Relaxed structures: AuCuIn2Te4

In AuCuIn2Te4, one Au atom in 5 was replaced by Hg or Pb. All runs used one cell of 40 atoms, in which the atoms and the lattice relaxed.

AuCuIn2Te4 (I-42m), relaxed in PBEsol:
{"group": "I-42m", "cell": {"a": 6.31, "c": 12.496}, "sites": [["Au", "2b", 0, 0, 0.5], ["Cu", "2a", 0, 0, 0], ["In", "4d", 0, 0.5, 0.25], ["Te", "8i", 0.2389, 0.2389, 0.1111]]}

Hg substituting for Au in AuCuIn2Te4 (I-42m), 1 in 5, relaxed in r2SCAN:
{"group": "I-4", "cell": {"a": 14.284, "c": 12.637}, "sites": [["Au", "8g", 0.0995, 0.3004, 0.9997], ["Cu", "2a", 0, 0, 0], ["Cu", "8g", 0.1003, 0.3009, 0.5018], ["Hg", "2b", 0, 0, 0.5], ["In", "2c", 0, 0.5, 0.25], ["In", "2d", 0, 0.5, 0.75], ["In", "8g", 0.0981, 0.7969, 0.7523], ["In", "8g", 0.1035, 0.7987, 0.2474], ["Te", "8g", 0.0433, 0.6516, 0.6125], ["Te", "8g", 0.0482, 0.1433, 0.8884], ["Te", "8g", 0.0538, 0.1619, 0.3816], ["Te", "8g", 0.0566, 0.6471, 0.1121], ["Te", "8g", 0.244, 0.2524, 0.612]]}

Hg substituting for Au in AuCuIn2Te4 (I-42m), 1 in 5, relaxed in PBEsol:
{"group": "I-4", "cell": {"a": 14.177, "c": 12.521}, "sites": [["Au", "8g", 0.0996, 0.3004, 0.9999], ["Cu", "2a", 0, 0, 0], ["Cu", "8g", 0.1005, 0.3009, 0.502], ["Hg", "2b", 0, 0, 0.5], ["In", "2c", 0, 0.5, 0.25], ["In", "2d", 0, 0.5, 0.75], ["In", "8g", 0.0978, 0.797, 0.752], ["In", "8g", 0.1037, 0.7988, 0.2475], ["Te", "8g", 0.0433, 0.6515, 0.6107], ["Te", "8g", 0.0482, 0.1433, 0.8902], ["Te", "8g", 0.0538, 0.1622, 0.383], ["Te", "8g", 0.0568, 0.6471, 0.1107], ["Te", "8g", 0.2442, 0.2527, 0.6106]]}

Pb substituting for Au in AuCuIn2Te4 (I-42m), 1 in 5, relaxed in r2SCAN:
{"group": "I-4", "cell": {"a": 14.366, "c": 12.675}, "sites": [["Au", "8g", 0.1027, 0.299, 0.9987], ["Cu", "2a", 0, 0, 0], ["Cu", "8g", 0.0991, 0.306, 0.5041], ["In", "2c", 0, 0.5, 0.25], ["In", "2d", 0, 0.5, 0.75], ["In", "8g", 0.0995, 0.7953, 0.7568], ["In", "8g", 0.1044, 0.7964, 0.2429], ["Pb", "2b", 0, 0, 0.5], ["Te", "8g", 0.0451, 0.6521, 0.6145], ["Te", "8g", 0.0481, 0.1429, 0.8895], ["Te", "8g", 0.0528, 0.6463, 0.1093], ["Te", "8g", 0.0578, 0.175, 0.3703], ["Te", "8g", 0.241, 0.2508, 0.6108]]}

Pb substituting for Au in AuCuIn2Te4 (I-42m), 1 in 5, relaxed in PBEsol:
{"group": "I-4", "cell": {"a": 14.26, "c": 12.552}, "sites": [["Au", "8g", 0.1025, 0.299, 0.999], ["Cu", "2a", 0, 0, 0], ["Cu", "8g", 0.0992, 0.3061, 0.5046], ["In", "2c", 0, 0.5, 0.25], ["In", "2d", 0, 0.5, 0.75], ["In", "8g", 0.0993, 0.7955, 0.7563], ["In", "8g", 0.1047, 0.7966, 0.243], ["Pb", "2b", 0, 0, 0.5], ["Te", "8g", 0.0453, 0.652, 0.6128], ["Te", "8g", 0.048, 0.143, 0.8912], ["Te", "8g", 0.053, 0.6464, 0.108], ["Te", "8g", 0.0579, 0.176, 0.3715], ["Te", "8g", 0.2413, 0.251, 0.6094]]}
